Relaxed structures: UOS

In UOS, one S atom in 8 was replaced by P, As or Br. All runs used one cell of 24 atoms, in which the atoms and the lattice relaxed.

UOS (P4/nmm), spin-polarized, relaxed in PBEsol+U (our DFT code):
{"group": "P4/nmm", "origin": 2, "cell": {"a": 3.855, "c": 6.657}, "sites": [["O", "2a", 0.25, 0.75, 0], ["S", "2c", 0.25, 0.25, 0.6333], ["U", "2c", 0.25, 0.25, 0.1986]]}

UOS (P4/nmm), spin-polarized, relaxed in r2SCAN (VASP):
{"group": "P4/nmm", "origin": 2, "cell": {"a": 3.835, "c": 6.757}, "sites": [["O", "2a", 0.25, 0.75, 0], ["S", "2c", 0.25, 0.25, 0.6377], ["U", "2c", 0.25, 0.25, 0.2]]}

P substituting for S in UOS (P4/nmm), 1 in 8, spin-polarized, relaxed in PBEsol (our DFT code):
{"group": "I4mm", "cell": {"a": 7.471, "c": 13.227}, "sites": [["O", "8d", 0, 0.2499, 0.9998], ["O", "8d", 0, 0.2514, 0.5008], ["P", "2a", 0, 0, 0.3174], ["S", "2a", 0, 0, 0.8171], ["S", "4b", 0, 0.5, 0.3172], ["S", "8c", 0.2499, 0.2499, 0.6829], ["U", "2a", 0, 0, 0.1022], ["U", "2a", 0, 0, 0.6003], ["U", "4b", 0, 0.5, 0.101], ["U", "8c", 0.2485, 0.2485, 0.3982]]}

P substituting for S in UOS (P4/nmm), 1 in 8, spin-polarized, relaxed in r2SCAN (VASP):
{"group": "I4mm", "cell": {"a": 7.637, "c": 13.535}, "sites": [["O", "8d", 0, 0.249, 0.9999], ["O", "8d", 0, 0.2527, 0.5012], ["P", "2a", 0, 0, 0.3178], ["S", "2a", 0, 0, 0.8182], ["S", "4b", 0, 0.5, 0.3182], ["S", "8c", 0.2496, 0.2496, 0.6816], ["U", "2a", 0, 0, 0.1005], ["U", "2a", 0, 0, 0.6002], ["U", "4b", 0, 0.5, 0.0995], ["U", "8c", 0.2488, 0.2488, 0.3993]]}

As substituting for S in UOS (P4/nmm), 1 in 8, spin-polarized, relaxed in r2SCAN (VASP):
{"group": "I4mm", "cell": {"a": 7.651, "c": 13.603}, "sites": [["As", "2a", 0, 0, 0.3154], ["O", "8d", 0, 0.2487, 0.0001], ["O", "8d", 0, 0.2532, 0.5012], ["S", "2a", 0, 0, 0.8187], ["S", "4b", 0, 0.5, 0.3187], ["S", "8c", 0.2491, 0.2491, 0.6812], ["U", "2a", 0, 0, 0.0986], ["U", "2a", 0, 0, 0.5994], ["U", "4b", 0, 0.5, 0.0999], ["U", "8c", 0.2497, 0.2497, 0.9003]]}

Br substituting for S in UOS (P4/nmm), 1 in 8, spin-polarized, relaxed in r2SCAN (VASP):
{"group": "I4mm", "cell": {"a": 7.713, "c": 13.634}, "sites": [["Br", "2a", 0, 0, 0.3164], ["O", "8d", 0, 0.2471, 0.0003], ["O", "8d", 0, 0.252, 0.4997], ["S", "2a", 0, 0, 0.8158], ["S", "4b", 0, 0.5, 0.3189], ["S", "8c", 0.249, 0.249, 0.1806], ["U", "2a", 0, 0, 0.0977], ["U", "2a", 0, 0, 0.5974], ["U", "4b", 0, 0.5, 0.101], ["U", "8c", 0.2426, 0.2426, 0.9026]]}
